Relaxed structures: CrF2

In strained CrF2, one Cr atom in 12 was replaced by Mn, Ag or Sb. All runs used one cell of 36 atoms, in which the atoms and the lattice normal to the strained plane relaxed.

CrF2 (P21/c), under -1.2% of biaxial strain in the (100) plane, spin-polarized, relaxed in PBEsol:
{"group": "P2_1/c", "cell": {"a": 3.584, "b": 4.615, "c": 5.446, "beta": 120.21}, "sites": [["Cr", "2a", 0, 0, 0], ["F", "4e", 0.2408, 0.6944, 0.289]]}

CrF2 (P21/c), under -1.2% of biaxial strain in the (100) plane, spin-polarized, relaxed in r2SCAN+rVV10:
{"group": "P2_1/c", "cell": {"a": 3.567, "b": 4.615, "c": 5.446, "beta": 121.52}, "sites": [["Cr", "2a", 0, 0, 0], ["F", "4e", 0.2446, 0.6852, 0.2853]]}

Mn substituting for Cr in CrF2 (P21/c), under -1.2% of biaxial strain in the (100) plane, 1 in 12, spin-polarized, relaxed in PBEsol:
36
Lattice="-1.8474 -4.6599 -6.1916 -1.8478 4.5696 -6.1263 7.2434 4.5926 -3.0149" pbc="T T T"
F 3.374 5.391 -12.971
Cr 1.788 4.474 -12.267
F 2.913 3.047 -11.551
F 1.529 0.868 -9.925
F -1.172 1.374 -9.937
F 4.233 1.41 -9.919
F 1.574 5.384 -9.894
F 4.263 5.952 -9.919
Cr -0.049 -0.068 -9.228
Cr 5.358 -0.016 -9.203
Cr 5.369 4.508 -9.191
Cr 2.676 6.844 -9.174
Cr 2.642 2.265 -9.138
F 1.074 -1.509 -8.518
F -1.627 -1.003 -8.53
F 3.771 -0.934 -8.5
F 3.773 3.674 -8.396
F 1.041 3.139 -8.296
F -0.29 0.788 -6.911
F 2.525 1.322 -6.874
F 5.22 5.443 -6.883
F -0.276 5.483 -6.872
F 2.481 6.012 -6.842
Cr 0.875 -2.352 -6.165
Mn 0.875 2.262 -6.132
Cr 6.317 2.273 -6.105
Cr 3.624 4.609 -6.088
F -0.731 -1.488 -5.422
F 2.025 -0.958 -5.392
F -0.775 3.202 -5.39
F 4.73 3.165 -5.36
F 2.04 3.736 -5.353
F 0.709 1.386 -3.968
Cr 1.799 -0.022 -3.069
Cr -0.892 2.26 -3.126
F 0.176 -0.86 -2.37

Mn substituting for Cr in CrF2 (P21/c), under -1.2% of biaxial strain in the (100) plane, 1 in 12, spin-polarized, relaxed in r2SCAN+rVV10:
36
Lattice="-1.7939 -4.6538 -6.0689 -1.7949 4.5757 -6.014 7.2694 4.5956 -3.0324" pbc="T T T"
F 3.513 5.362 -12.803
Cr 1.889 4.49 -12.083
F 2.979 3.024 -11.372
F 1.644 0.838 -9.788
F -1.055 1.428 -9.771
F 4.352 1.455 -9.811
F 1.686 5.351 -9.758
F 4.378 6.003 -9.808
Cr 0.031 -0.058 -9.075
Cr 5.442 -0.011 -9.1
Cr 5.452 4.519 -9.094
Cr 2.756 6.853 -9.052
Cr 2.725 2.277 -9.02
F 1.116 -1.545 -8.379
F -1.583 -0.955 -8.362
F 3.818 -0.884 -8.38
F 3.825 3.723 -8.29
F 1.093 3.113 -8.154
F -0.199 0.75 -6.813
F 2.615 1.373 -6.799
F -0.186 5.445 -6.779
F 5.3 5.409 -6.824
F 2.567 6.061 -6.762
Cr 0.928 -2.346 -6.068
Cr 6.369 2.28 -6.062
Mn 0.928 2.268 -6.041
Cr 3.673 4.613 -6.019
F -0.712 -1.524 -5.319
F 2.041 -0.908 -5.302
F 4.747 3.129 -5.306
F -0.759 3.164 -5.282
F 2.054 3.786 -5.269
F 0.763 1.424 -3.927
Cr -0.87 2.26 -3.061
Cr 1.825 -0.019 -3.034
F 0.169 -0.814 -2.324

Ag substituting for Cr in CrF2 (P21/c), under -1.2% of biaxial strain in the (100) plane, 1 in 12, spin-polarized, relaxed in PBEsol:
36
Lattice="-1.987 -4.7011 -6.3261 -1.9865 4.5286 -6.2031 7.1765 4.5723 -2.8607" pbc="T T T"
F 3.163 5.337 -12.975
Cr 1.524 4.43 -12.38
F 2.58 2.968 -11.584
F -1.324 1.335 -10.098
F 1.31 5.391 -10.013
F 4.083 1.345 -9.93
F 4.032 5.898 -9.937
F 1.374 0.807 -9.817
Cr -0.257 -0.129 -9.327
Cr -2.935 2.192 -9.336
Cr 5.139 -0.116 -9.134
Cr 2.52 2.237 -9.137
F -1.888 -1.065 -8.837
F 0.81 -1.593 -8.555
F 3.499 -1.023 -8.539
F 0.925 3.156 -8.499
F 3.63 3.678 -8.39
F -0.505 0.57 -7.518
F 2.547 1.283 -7.103
F 5.02 5.337 -6.798
F -0.381 5.385 -6.794
F 2.326 5.898 -6.745
Cr -1.991 -0.1 -6.399
Cr 0.736 -2.393 -6.225
Ag 0.737 2.221 -6.164
Cr 6.129 6.778 -6.051
Cr 3.464 4.543 -5.928
F -0.853 -1.455 -5.583
F 1.854 -0.943 -5.533
F 4.617 3.117 -5.252
F -1.074 3.16 -5.225
F 1.978 3.873 -4.809
F 0.549 1.287 -3.828
Cr 1.73 -0.043 -3.062
Cr 4.408 2.251 -2.991
F 0.163 -0.948 -2.315

Ag substituting for Cr in CrF2 (P21/c), under -1.2% of biaxial strain in the (100) plane, 1 in 12, spin-polarized, relaxed in r2SCAN+rVV10:
36
Lattice="-1.9464 -4.6943 -6.2109 -1.9467 4.5352 -6.0999 7.1947 4.5754 -2.8675" pbc="T T T"
F 3.3 5.278 -12.797
Cr 1.612 4.441 -12.189
F 2.606 2.91 -11.426
F -1.204 1.384 -9.875
F 1.428 5.337 -9.869
F 4.195 1.427 -9.804
F 4.158 5.956 -9.801
F 1.452 0.755 -9.656
Cr -0.197 -0.119 -9.182
Cr -2.89 2.206 -9.178
Cr 5.189 -0.104 -9.042
Cr 2.576 2.259 -9.024
F -1.846 -0.994 -8.707
F 0.81 -1.623 -8.488
F 3.5 -0.941 -8.433
F 0.931 3.103 -8.379
F 3.642 3.752 -8.272
F -0.383 0.519 -7.366
F 2.673 1.375 -6.967
F -0.298 5.34 -6.702
F 5.105 5.279 -6.748
F 2.396 5.961 -6.713
Cr -1.928 -0.077 -6.235
Cr 0.776 -2.387 -6.132
Ag 0.776 2.228 -6.076
Cr 6.17 6.772 -5.995
Cr 3.48 4.532 -5.917
F 1.85 -0.884 -5.45
F -0.844 -1.505 -5.439
F -1.121 3.081 -5.185
F 4.589 3.075 -5.218
F 1.936 3.937 -4.786
F 0.621 1.353 -3.773
Cr 1.749 -0.04 -3.026
Cr 4.442 2.25 -2.975
F 0.124 -0.881 -2.283

Sb substituting for Cr in CrF2 (P21/c), under -1.2% of biaxial strain in the (100) plane, 1 in 12, spin-polarized, relaxed in PBEsol:
36
Lattice="-1.8223 -4.7793 -6.5783 -1.8236 4.4516 -6.3458 7.2552 4.5352 -3.1092" pbc="T T T"
F 3.388 5.192 -13.569
Cr -3.609 -0.364 -12.825
Cr 4.48 2.06 -12.719
F 2.856 2.95 -12.026
F 1.649 0.529 -10.487
F 4.375 1.095 -10.466
F -1.145 1.152 -10.477
F 4.255 5.815 -10.253
F 1.555 5.314 -10.247
Cr 2.751 1.985 -9.772
Cr -0.012 -0.245 -9.691
Cr -2.71 2.043 -9.678
Cr 5.362 4.319 -9.678
F 1.071 2.801 -9.284
F 1.121 -1.643 -8.905
F 3.843 -1.148 -8.923
F -1.673 -1.019 -8.895
F 3.807 3.42 -8.947
F 2.554 1.182 -7.606
F -0.375 0.66 -7.444
F 5.246 5.404 -6.967
F 2.518 5.878 -6.973
F -0.193 5.286 -6.946
Cr 3.585 -0.126 -6.558
Cr 0.9 -2.471 -6.518
Sb 0.899 2.144 -6.402
Cr 3.691 4.505 -6.235
F 1.991 -0.997 -5.858
F -0.719 -1.589 -5.831
F 4.799 3.009 -5.66
F 2.173 3.629 -5.361
F -0.756 3.107 -5.198
F 0.727 1.488 -3.52
Cr 1.811 -0.081 -3.229
Cr 4.508 2.246 -3.127
F 0.243 -1.025 -2.557

Sb substituting for Cr in CrF2 (P21/c), under -1.2% of biaxial strain in the (100) plane, 1 in 12, spin-polarized, relaxed in r2SCAN+rVV10:
36
Lattice="-1.7969 -4.6955 -6.3667 -1.799 4.5324 -6.2593 7.2668 4.5758 -3.1278" pbc="T T T"
Cr 3.661 4.429 -15.688
F 3.51 5.281 -13.33
Cr 4.541 2.191 -12.527
F 2.87 2.982 -11.824
F -1.062 1.325 -10.262
F 4.447 1.351 -10.259
F 1.73 0.623 -10.248
F 1.614 5.382 -10.19
F 4.322 5.952 -10.153
Cr 2.777 2.142 -9.557
Cr 0.025 -0.121 -9.478
Cr 5.381 4.432 -9.494
Cr -2.66 2.164 -9.443
F 1.058 2.894 -9.076
F 3.808 -0.948 -8.753
F 1.112 -1.568 -8.694
F -1.68 -0.866 -8.708
F 3.779 3.628 -8.701
F 2.669 1.319 -7.337
F -0.311 0.68 -7.246
F 5.336 5.401 -7.016
F 2.584 6.016 -6.96
F -0.131 5.311 -6.901
Cr 3.656 -0.096 -6.395
Cr 0.925 -2.388 -6.348
Sb 0.924 2.226 -6.294
Cr 3.733 4.596 -6.223
F 1.979 -0.858 -5.688
F -0.737 -1.563 -5.629
F 4.792 3.076 -5.563
F -0.821 3.133 -5.252
F 2.159 3.772 -5.342
F 0.79 1.558 -3.513
Cr 1.823 -0.04 -3.165
Cr 4.507 2.289 -3.146
F 0.233 -0.93 -2.399
